Computed properties of La2VMoN4 (P-6m2)

This crystal was modelled from La2TiMoN4 (P-6m2; itself made from ScTaN2 by substitution) by replacing Ti by V.

Structure relaxed by PBEsol in the program VASP. Relaxed separately: the machine-learned potential PET-MAD-S 1.6.

Computing times, on virtual CPUs of a shared server
Method | k-points | One run
PBEsol (VASP) | 13×13×3 | 2.2 min on 1 CPU
PET-MAD-S 1.6 | n/a | under 1 s on 1 CPU
One run is the wall time to compute the 8-atom cell from scratch, at fixed geometry with those k-points, plus any analysis of its bands, orbitals and charges, which differs between methods.

The density of states is a broadened average over interpolated bands, and can be 20% or more from the value at the Fermi level itself.

The crystal is hexagonal (P-6m2). Its primitive cell in POSCAR format:
La2VMoN4
1.0
3.0642 0 0
-1.5321 2.6537 0
0 0 11.8861
N V Mo La
4 1 1 2
Direct
0.6667 0.3333 0.9039
0.3333 0.6667 0.6015
0.3333 0.6667 0.3985
0.6667 0.3333 0.0961
0.3333 0.6667 0
0.6667 0.3333 0.5
0 0 0.2414
0 0 0.7586

Property | Method and value
Formation energy (eV/atom) | PBEsol gives −1.011, PET-MAD-S 1.6 gives −0.963
Volume per atom (Å³) | PBEsol gives 12.08, PET-MAD-S 1.6 gives 12.47
Bulk modulus (GPa) | PET-MAD-S 1.6 gives 194
Density of states at E_F (states/eV per atom) | PBEsol gives 0.37

It has no band gap in PBEsol.

At 0 K, PET-MAD-S 1.6 finds no imaginary vibration in a supercell of 32 atoms.